Crystal record: Cs4AuBr2Cl (P2/m)

The starting structure is a calculated one from the Alexandria database (agm004813872).

Method
We optimised the atoms and lattice with plane-wave r2SCAN in our DFT code, keeping the symmetry. We then ran PBEsol+SOC (VASP) on the result. For comparison we relaxed it with PBEsol (our DFT code) and the machine-learned potential PET-MAD-S 1.6.

Computing times, on virtual CPUs of a shared AMD EPYC server
Method | k-points | One run
r2SCAN (our DFT code) | 3×5×3 | 59 s on 1 CPU
PBEsol (our DFT code) | 3×5×3 | 34 s on 1 CPU
PBEsol+SOC (VASP) | 3×5×3 | not given
rSCAN (Quantum ESPRESSO) | 3×5×3 | not given
mBEEF (VASP) | 3×5×3 | not given
HSE06 (Quantum ESPRESSO) | 2×3×2 | not given
DD-r2SCANH (VASP) | 2×3×2 | not given
PET-MAD-S 1.6 | n/a | under 1 s on 1 CPU
One run is the wall time to compute the 8-atom cell from scratch, at fixed geometry with those k-points, plus any analysis of its bands, orbitals and charges, which differs between methods. One run of DD-r2SCANH (VASP) leaves out the run for its permittivity.

The formation energy's elemental references include the Br2 molecule.

Structure
The crystal is monoclinic (P2/m). Its primitive cell in POSCAR format:
Cs4AuBr2Cl
1.0
8.851 0 -0.001
0 5.1032 0
-2.9396 0 8.36
Cl Br Cs Au
1 2 4 1
Direct
0 0.5 0.5
0.5 0.5 0
0.5 0 0.5
0.2416 0 0.7425
0.7584 0 0.2575
0.2456 0.5 0.2539
0.7544 0.5 0.7461
0 0 0

Properties
Property | r2SCAN | PBEsol | PBEsol+SOC | PET-MAD-S 1.6
Band gap (eV) | 3.73 | 3.36 | 3.32 | n/a
Formation energy (eV/atom) | −1.693 | −1.484 | n/a | −1.698
Volume per atom (Å³) | 47.20 | 44.74 | n/a | 46.70
Bulk modulus (GPa) | n/a | 12 | n/a | 12
Mean electronic permittivity | 2.67 | 2.90 | n/a | n/a
Shear modulus (GPa) | n/a | 6 | n/a | 6
Debye temperature from elasticity (K) | n/a | 107 | n/a | 112

In r2SCAN the gap is indirect; the valence edge is mainly Au s. The hybrid DD-r2SCANH in the program VASP disagrees on the band gap, giving 5.40 eV.

Stability
At 0 K, r2SCAN finds a vibration that is very soft or unstable.